Relaxed structures: Cd2HgZnSe4

One point defect at a time was put into Cd2HgZnSe4: Se vacancy (next to 2 Cd and 2 Zn); Cd vacancy; Hg vacancy. The perfect cell has 32 atoms. Its lattice was held, and the atoms relaxed.

Cd2HgZnSe4 (Amm2), relaxed in r2SCAN+D4:
{"group": "Amm2", "cell": {"a": 4.237, "b": 8.505, "c": 12.024}, "sites": [["Cd", "4d", 0, 0.2462, 0.25], ["Hg", "2b", 0.5, 0, 0.0033], ["Se", "2a", 0, 0, 0.3862], ["Se", "2a", 0, 0, 0.8731], ["Se", "4e", 0.5, 0.2353, 0.6194], ["Zn", "2b", 0.5, 0, 0.4987]]}

A neutral Se vacancy (next to 2 Cd and 2 Zn) in Cd2HgZnSe4 (Amm2), 32-atom cell, relaxed in r2SCAN:
{"group": "Imm2", "cell": {"a": 8.534, "b": 17.01, "c": 12.072}, "sites": [["Cd", "4c", 0.1668, 0, 0.2672], ["Cd", "4c", 0.2454, 0, 0.7489], ["Cd", "8e", 0.2464, 0.2503, 0.2461], ["Hg", "4d", 0, 0.1249, 0.0147], ["Hg", "4d", 0, 0.3802, 0.9704], ["Se", "2a", 0, 0, 0.877], ["Se", "2b", 0, 0.5, 0.3814], ["Se", "2b", 0, 0.5, 0.8412], ["Se", "4d", 0, 0.2433, 0.8701], ["Se", "4d", 0, 0.2588, 0.3851], ["Se", "8e", 0.2347, 0.3793, 0.6264], ["Se", "8e", 0.2454, 0.1243, 0.6121], ["Zn", "4d", 0, 0.1581, 0.5272], ["Zn", "4d", 0, 0.3819, 0.5043]]}

A neutral Se vacancy (next to 2 Cd and 2 Zn) in Cd2HgZnSe4 (Amm2), 32-atom cell, relaxed in PBEsol:
{"group": "Imm2", "cell": {"a": 8.463, "b": 16.894, "c": 11.977}, "sites": [["Cd", "4c", 0.1674, 0.5, 0.2675], ["Cd", "4c", 0.2456, 0.5, 0.7491], ["Cd", "8e", 0.2467, 0.2495, 0.2457], ["Hg", "4d", 0, 0.1194, 0.9709], ["Hg", "4d", 0, 0.3749, 0.0141], ["Se", "2a", 0, 0, 0.3815], ["Se", "2a", 0, 0, 0.8393], ["Se", "2b", 0, 0.5, 0.8775], ["Se", "4d", 0, 0.2409, 0.3846], ["Se", "4d", 0, 0.2566, 0.8703], ["Se", "8e", 0.2353, 0.1203, 0.6273], ["Se", "8e", 0.2468, 0.3759, 0.6122], ["Zn", "4d", 0, 0.1184, 0.5045], ["Zn", "4d", 0, 0.3426, 0.5263]]}

A neutral Se vacancy (next to 2 Cd and 2 Zn) in Cd2HgZnSe4 (Amm2), 32-atom cell, relaxed in r2SCAN+D4:
{"group": "Imm2", "cell": {"a": 8.505, "b": 16.95, "c": 12.024}, "sites": [["Cd", "4c", 0.1669, 0.5, 0.2703], ["Cd", "4c", 0.2456, 0.5, 0.7488], ["Cd", "8e", 0.2462, 0.2493, 0.2454], ["Hg", "4d", 0, 0.1203, 0.9693], ["Hg", "4d", 0, 0.3754, 0.016], ["Se", "2a", 0, 0, 0.3815], ["Se", "2a", 0, 0, 0.8403], ["Se", "2b", 0, 0.5, 0.8771], ["Se", "4d", 0, 0.2408, 0.3849], ["Se", "4d", 0, 0.2577, 0.8698], ["Se", "8e", 0.2345, 0.1202, 0.6276], ["Se", "8e", 0.2456, 0.3761, 0.6111], ["Zn", "4d", 0, 0.1179, 0.5049], ["Zn", "4d", 0, 0.3427, 0.5255]]}

A neutral Cd vacancy in Cd2HgZnSe4 (Amm2), 32-atom cell, relaxed in r2SCAN:
31
Lattice="0 8.5338 0 8.5051 -4.2669 -6.0361 -8.5051 4.2669 -6.0361" pbc="T T T"
Se -1.969 2.353 -10.49
Se 1.969 2.353 -10.49
Cd 4.238 -2.106 -9.061
Cd 4.196 2.101 -9.09
Cd -4.238 6.428 -9.061
Cd -4.196 10.635 -9.09
Cd 0 6.409 -8.975
Se 0 4.003 -7.826
Se -4.29 4.262 -7.531
Se 4.29 4.262 -7.531
Se 0 0.011 -7.428
Se 4.234 0 -7.405
Se -4.234 8.534 -7.405
Hg -1.981 4.243 -6.151
Hg 1.981 4.243 -6.151
Zn 2.048 -0.033 -6.07
Zn -2.048 8.501 -6.07
Zn 6.348 -0.024 -6.014
Zn -6.348 8.51 -6.014
Hg -6.396 4.458 -5.872
Hg 6.396 4.458 -5.872
Se -2.128 2.012 -4.615
Se 2.128 2.012 -4.615
Se 6.395 2.06 -4.607
Se -2.132 6.451 -4.619
Se 2.132 6.451 -4.619
Se -6.395 10.594 -4.607
Cd 0 2.149 -3.022
Cd 0 6.341 -3.012
Se 0 8.517 -1.501
Se 0 4.252 -1.36

A neutral Cd vacancy in Cd2HgZnSe4 (Amm2), 32-atom cell, relaxed in PBEsol:
31
Lattice="0 8.4635 0 8.4472 -4.2317 -5.9884 -8.4472 4.2317 -5.9884" pbc="T T T"
Se -1.928 2.334 -10.379
Se 1.928 2.334 -10.379
Cd 4.212 -2.085 -8.986
Cd -4.212 6.379 -8.986
Cd 0 6.346 -8.881
Se 0 3.932 -7.796
Se -4.266 4.227 -7.469
Se 4.266 4.227 -7.469
Se 0 0.038 -7.393
Se 4.207 0.007 -7.346
Se -4.207 8.471 -7.346
Hg -1.965 4.2 -6.119
Hg 1.965 4.2 -6.119
Zn 2.029 -0.035 -6.027
Zn 6.303 -0.028 -5.958
Zn -6.303 8.435 -5.958
Zn -2.029 8.429 -6.027
Hg -6.353 4.42 -5.823
Hg 6.353 4.42 -5.823
Se -2.112 2.001 -4.578
Se 2.112 2.001 -4.578
Se 6.356 2.048 -4.559
Se -2.113 6.389 -4.591
Se 2.113 6.389 -4.591
Se -6.356 10.512 -4.559
Cd 4.279 -2.144 -3.043
Cd 0 2.138 -2.997
Cd -4.279 6.32 -3.043
Cd 0 6.292 -2.991
Se 0 8.452 -1.484
Se 0 4.222 -1.344

A neutral Cd vacancy in Cd2HgZnSe4 (Amm2), 32-atom cell, relaxed in r2SCAN+D4:
31
Lattice="0 8.5047 0 8.4748 -4.2523 -6.012 -8.4748 4.2523 -6.012" pbc="T T T"
Se -1.945 2.348 -10.428
Se 1.945 2.348 -10.428
Cd 4.226 -2.1 -9.024
Cd -4.226 6.405 -9.024
Cd 0 6.387 -8.93
Se 0 3.971 -7.814
Se -4.282 4.245 -7.498
Se 4.282 4.245 -7.498
Se 0 0.032 -7.417
Se 4.223 -0.001 -7.373
Se -4.223 8.504 -7.373
Zn 2.037 -0.03 -6.054
Hg -1.969 4.229 -6.136
Hg 1.969 4.229 -6.136
Zn -2.037 8.475 -6.054
Zn 6.329 -0.028 -5.985
Zn -6.329 8.476 -5.985
Hg -6.377 4.448 -5.836
Hg 6.377 4.448 -5.836
Se -2.12 2.006 -4.6
Se 2.12 2.006 -4.6
Se 6.373 2.051 -4.586
Se -2.123 6.431 -4.609
Se 2.123 6.431 -4.609
Se -6.373 10.556 -4.586
Cd 0 2.14 -3.01
Cd -4.293 6.344 -3.045
Cd 0 6.317 -3.002
Cd 4.293 6.344 -3.045
Se 0 8.486 -1.492
Se 0 4.236 -1.352

A neutral Hg vacancy in Cd2HgZnSe4 (Amm2), 32-atom cell, spin-polarized, relaxed in r2SCAN:
{"group": "Imm2", "cell": {"a": 8.534, "b": 17.01, "c": 12.072}, "sites": [["Cd", "8e", 0.2419, 0.3752, 0.7585], ["Cd", "8e", 0.2455, 0.3786, 0.2422], ["Hg", "2a", 0, 0, 0.0062], ["Hg", "4d", 0, 0.2558, 0.9921], ["Se", "4c", 0.2342, 0.5, 0.6214], ["Se", "4c", 0.2467, 0, 0.6075], ["Se", "4d", 0, 0.1249, 0.8708], ["Se", "4d", 0, 0.1257, 0.3865], ["Se", "4d", 0, 0.3753, 0.3831], ["Se", "4d", 0, 0.3917, 0.8924], ["Se", "8e", 0.2372, 0.2524, 0.6201], ["Zn", "2a", 0, 0, 0.5042], ["Zn", "2b", 0, 0.5, 0.4966], ["Zn", "4d", 0, 0.2503, 0.4996]]}

A neutral Hg vacancy in Cd2HgZnSe4 (Amm2), 32-atom cell, spin-polarized, relaxed in PBEsol:
{"group": "Imm2", "cell": {"a": 8.463, "b": 16.894, "c": 11.977}, "sites": [["Cd", "8e", 0.2408, 0.1248, 0.759], ["Cd", "8e", 0.2458, 0.1202, 0.2413], ["Hg", "2b", 0, 0.5, 0.004], ["Hg", "4d", 0, 0.2437, 0.9931], ["Se", "4c", 0.2352, 0, 0.6217], ["Se", "4c", 0.247, 0, 0.1046], ["Se", "4d", 0, 0.1066, 0.8943], ["Se", "4d", 0, 0.1247, 0.3826], ["Se", "4d", 0, 0.3745, 0.8705], ["Se", "4d", 0, 0.3747, 0.3869], ["Se", "8e", 0.2375, 0.2477, 0.6206], ["Zn", "2a", 0, 0, 0.4967], ["Zn", "2b", 0, 0.5, 0.5072], ["Zn", "4d", 0, 0.2497, 0.499]]}

A neutral Hg vacancy in Cd2HgZnSe4 (Amm2), 32-atom cell, spin-polarized, relaxed in r2SCAN+D4:
{"group": "Imm2", "cell": {"a": 8.505, "b": 16.95, "c": 12.024}, "sites": [["Cd", "8e", 0.2413, 0.3752, 0.7592], ["Cd", "8e", 0.2451, 0.379, 0.2415], ["Hg", "2a", 0, 0, 0.0065], ["Hg", "4d", 0, 0.2556, 0.9918], ["Se", "4c", 0.234, 0.5, 0.6216], ["Se", "4c", 0.249, 0, 0.6059], ["Se", "4d", 0, 0.1247, 0.8702], ["Se", "4d", 0, 0.1257, 0.3868], ["Se", "4d", 0, 0.3753, 0.383], ["Se", "4d", 0, 0.3926, 0.894], ["Se", "8e", 0.2372, 0.2527, 0.6202], ["Zn", "2a", 0, 0, 0.5048], ["Zn", "2b", 0, 0.5, 0.4964], ["Zn", "4d", 0, 0.2504, 0.4995]]}
